Relaxed structures: Ge2SSe

A uniaxial stress strained a sheet of Ge2SSe along a shortest lattice vector. Positive strain is tensile. The atoms and the rest of the lattice relaxed, so that the only stress is the imposed one.

A sheet of Ge2SSe, +1% uniaxial strain along a shortest lattice vector, relaxed in PBEsol (GPAW):
4
Lattice="3.8863 0 0 0 4.0065 0 0 0 15.7301" pbc="T T F"
Ge 0 0.561 6.688
S 1.943 2.914 6.69
Ge 1.943 2.689 9.048
Se 0 0.887 9.18

A sheet of Ge2SSe, +1% uniaxial strain along a shortest lattice vector, relaxed in LDA (CP2K):
4
Lattice="3.84 0 0 0 4.018 0 0 0 15.7301" pbc="T T F"
Ge 0 0.549 6.688
S 1.92 2.938 6.713
Ge 1.92 2.675 9.046
Se 0 0.909 9.159

A sheet of Ge2SSe, +2% uniaxial strain along a shortest lattice vector, relaxed in PBEsol (GPAW):
4
Lattice="3.9248 0 0 0 3.9778 0 0 0 15.7301" pbc="T T F"
Ge 0 0.561 6.692
S 1.962 2.888 6.688
Ge 1.962 2.674 9.044
Se 0 0.876 9.182

A sheet of Ge2SSe, +2% uniaxial strain along a shortest lattice vector, relaxed in LDA (CP2K):
4
Lattice="3.878 0 0 0 3.9874 0 0 0 15.7301" pbc="T T F"
Ge 0 0.55 6.692
S 1.939 2.911 6.711
Ge 1.939 2.66 9.042
Se 0 0.896 9.161

A sheet of Ge2SSe, +4% uniaxial strain along a shortest lattice vector, relaxed in PBEsol (GPAW):
4
Lattice="4.0018 0 0 0 3.9277 0 0 0 15.7301" pbc="T T F"
Ge 0 0.56 6.698
S 2.001 2.846 6.687
Ge 2.001 2.649 9.039
Se 0 0.857 9.182

A sheet of Ge2SSe, +4% uniaxial strain along a shortest lattice vector, relaxed in LDA (CP2K):
4
Lattice="3.954 0 0 0 3.9344 0 0 0 15.7301" pbc="T T F"
Ge 0 0.551 6.699
S 1.977 2.865 6.709
Ge 1.977 2.633 9.035
Se 0 0.874 9.163

A sheet of Ge2SSe, +4% uniaxial strain along a shortest lattice vector, other dimensions held, relaxed in PBEsol (GPAW):
4
Lattice="4.0018 0 0 0 4.0381 0 0 0 15.7301" pbc="T T F"
Ge 0 0.541 6.689
S 2.001 2.958 6.704
Ge 2.001 2.694 9.049
Se 0 0.912 9.164

A sheet of Ge2SSe, +4% uniaxial strain along a shortest lattice vector, other dimensions held, relaxed in LDA (CP2K):
4
Lattice="3.954 0 0 0 4.0518 0 0 0 15.7301" pbc="T T F"
Ge 0 0.535 6.689
S 1.977 2.98 6.728
Ge 1.977 2.684 9.047
Se 0 0.931 9.141
